Nb4ZnSnC2 (P-6m2)

This crystal was modelled from Ta4ZnGaC2 (P-6m2) by replacing Ga by Sn, then replacing Ta by Nb.

How was it computed?
Structure relaxed by r2SCAN in the program VASP. Relaxed separately: PBEsol (VASP) and the machine-learned potential PET-OMat-S.

Computing times, on virtual CPUs of a shared Intel Xeon server
Method | k-points | One run
r2SCAN (VASP) | 13×13×3 | not given
r2SCAN (GPAW) | 13×13×3 | 3.3 min on 6 CPUs
PBEsol (VASP) | 13×13×3 | not given
SCAN (VASP) | 13×13×3 | not given
PET-OMat-S | n/a | under 1 s on 1 CPU
One run is the wall time to compute the 8-atom cell from scratch, at fixed geometry with those k-points, plus any analysis of its bands, orbitals and charges, which differs between methods.

The formation energy's elemental references include diamond-cubic C. The density of states is a broadened average over interpolated bands, and can be 20% or more from the value at the Fermi level itself.

Where are the atoms?
{"space_group": "P-6m2 (No. 187)", "abc_angstrom": [3.193, 3.193, 13.764], "angles": [90, 90, 120], "sites": [["C", "2h", 0.3333, 0.6667, 0.2425], ["Zn", "1e", 0.6667, 0.3333, 0], ["Sn", "1b", 0, 0, 0.5], ["Nb", "2i", 0.6667, 0.3333, 0.3302], ["Nb", "2g", 0, 0, 0.159]]}

What does the calculation predict?
Formation energy (eV/atom): r2SCAN gives −0.477, PBEsol gives −0.475, PET-OMat-S gives −0.410
Volume per atom (Å³): r2SCAN gives 15.19, PBEsol gives 14.86, PET-OMat-S gives 15.45
Bulk modulus (GPa): PET-OMat-S gives 148
Density of states at E_F (states/eV per atom): r2SCAN gives 0.50, PBEsol gives 0.50

It has no band gap in r2SCAN, and the states at the Fermi level are mainly Nb d.

What is known of its stability?
At 0 K, PET-OMat-S finds no imaginary vibration in a supercell of 32 atoms.